Crystal record: HfNb2WC4 (R3m)

HfNb2WC4 was derived from ZrNb2WC4 (R3m; itself made from ZrNb3C4 by substitution) by replacing Zr by Hf.

How was it computed?
The geometry is from r2SCAN (500 eV cutoff) under symmetry constraints. Values from PBEsol and the machine-learned potential PET-OMAD-S follow a separate relaxation.

Computing times, on virtual CPUs of a shared AMD EPYC server
Method | k-points | One run
r2SCAN | 14×14×14 | 3.8 min on 1 CPU
PBEsol | 14×14×14 | 2.5 min on 1 CPU
HSE06 | 11×11×11 | 49 s on 16 CPUs
HSE12s | 11×11×11 | 55 s on 16 CPUs
PET-OMAD-S | n/a | under 1 s on 1 CPU
PBEsol+DMFT (w2dynamics) | 12×12×12 | not given
One run is the wall time to compute the 8-atom cell from scratch, at fixed geometry with those k-points, plus any analysis of its bands, orbitals and charges, which differs between methods. DMFT's k-points and times are for primitive cells, which can have fewer atoms, and one run covers its bands and all the iterations of its loop.

The formation energy's elemental references include diamond-cubic C. The density of states is a broadened average over interpolated bands, and can be 20% or more from the value at the Fermi level itself.

Where are the atoms?
The crystal is trigonal (R3m). Its primitive cell in POSCAR format:
HfNb2WC4
1.0
1.5855 2.7462 0
-1.5855 2.7462 0
0 -1.8308 10.3528
C Hf Nb W
4 1 2 1
Direct
0.376 0.376 0.1279
0.1264 0.1264 0.3791
0.6215 0.6215 0.8645
0.8763 0.8763 0.6288
0.999 0.999 0.9971
0.5005 0.5005 0.5015
0.7515 0.7515 0.2546
0.2488 0.2488 0.7464

What does the calculation predict?
Formation energy (eV/atom): r2SCAN gives −0.610, PBEsol gives −0.560, PET-OMAD-S gives −0.555
Volume per atom (Å³): r2SCAN gives 11.27, PBEsol gives 11.06, PET-OMAD-S gives 11.07
Bulk modulus (GPa): r2SCAN gives 312, PBEsol gives 319, PET-OMAD-S gives 280
Density of states at E_F (states/eV per atom): r2SCAN gives 0.31, PBEsol gives 0.31

It has no band gap in r2SCAN, and the states at the Fermi level are mainly Nb d and W d. It has none in HSE06 or HSE12s either. Dynamical mean-field theory (PBEsol+DMFT in w2dynamics; U = 3 eV and J = 0.48 eV on Nb d) describes the paramagnet at 600 K. Such results depend on U and J. The paramagnet is a Fermi liquid. It has a mass enhancement of 1.0 and no large unscreened d moment.

What is known of its stability?
At 0 K, PBEsol finds no imaginary vibration at the zone centre, though PET-OMAD-S finds it unstable, with imaginary vibration in a supercell of 32 atoms (down to 118i cm⁻¹).